Relaxed structures: GaP

One point defect at a time was put into GaP: P vacancy; Ga interstitial; H interstitial. The perfect cell has 36 atoms. Its lattice was held, and the atoms relaxed.

A neutral P vacancy in GaP (P63mc), 36-atom cell, spin-polarized, relaxed in PBEsol:
{"group": "R3m", "cell": {"a": 11.498, "c": 18.956}, "sites": [["Ga", "3a", 0, 0, 0.0557], ["Ga", "3a", 0, 0, 0.389], ["Ga", "3a", 0, 0, 0.7043], ["Ga", "9b", 0.212, 0.106, 0.5603], ["Ga", "9b", 0.2201, 0.11, 0.8867], ["Ga", "9b", 0.2214, 0.1107, 0.222], ["Ga", "18c", 0.001, 0.3341, 0.0564], ["P", "3a", 0, 0, 0.2648], ["P", "3a", 0, 0, 0.9307], ["P", "9b", 0.2169, 0.1084, 0.7604], ["P", "9b", 0.2201, 0.11, 0.4339], ["P", "9b", 0.2221, 0.111, 0.0978], ["P", "18c", 0.0004, 0.3352, 0.2645]]}

A neutral Ga interstitial in GaP (P63mc), 36-atom cell, relaxed in PBEsol:
{"group": "R3m", "cell": {"a": 11.498, "c": 18.956}, "sites": [["Ga", "3a", 0, 0, 0.9365], ["Ga", "9b", 0.0973, 0.5487, 0.6686], ["Ga", "9b", 0.1104, 0.5552, 0.9989], ["Ga", "9b", 0.1108, 0.5554, 0.3344], ["Ga", "9b", 0.2164, 0.1082, 0.1643], ["Ga", "9b", 0.2195, 0.4391, 0.4984], ["Ga", "9b", 0.2205, 0.1102, 0.5016], ["P", "9b", 0.1055, 0.5527, 0.5404], ["P", "9b", 0.1105, 0.5552, 0.8748], ["P", "9b", 0.1107, 0.2213, 0.5436], ["P", "9b", 0.2139, 0.107, 0.3775], ["P", "9b", 0.221, 0.1105, 0.0402], ["P", "9b", 0.2219, 0.4437, 0.3747]]}

A neutral H interstitial in GaP (P63mc), 36-atom cell, relaxed in PBEsol:
37
Lattice="-6.3188 -5.7492 -3.3193 -6.3188 5.7492 -3.3193 6.3188 0 -6.6386" pbc="T T T"
P -7.091 0.009 -11.07
Ga -3.133 0.012 -11.088
Ga -0.007 -3.815 -8.855
P -10.259 0.006 -8.852
Ga 0.04 0.033 -8.867
P -3.965 0.057 -8.89
P -3.936 3.831 -8.861
Ga 0.015 3.84 -8.861
Ga -6.321 -0.003 -8.849
H -3.661 -2.932 -8.343
P -7.085 -1.944 -7.774
Ga 3.177 -1.906 -7.752
P -7.096 1.921 -7.752
Ga -3.166 1.932 -7.766
P -0.819 1.921 -7.788
Ga 3.201 1.914 -7.836
P -0.721 -1.864 -7.728
Ga -2.991 -1.517 -7.527
P 2.236 1.568 -5.747
Ga -6.321 -1.904 -5.556
Ga -0.078 1.852 -5.583
P -10.259 -1.903 -5.547
P -3.966 -1.91 -5.483
Ga 0.04 -1.902 -5.516
P -10.274 1.932 -5.536
Ga -6.301 1.926 -5.54
P -3.941 1.914 -5.547
P -7.091 -3.822 -4.436
Ga -3.133 -3.836 -4.423
Ga 3.2 -0.069 -4.402
P -7.096 0.007 -4.438
Ga -3.166 0.002 -4.421
P -0.819 -0.023 -4.42
P -7.099 3.841 -4.434
Ga -3.139 3.827 -4.442
P -3.936 0.002 -2.229
Ga 0.015 0.007 -2.222
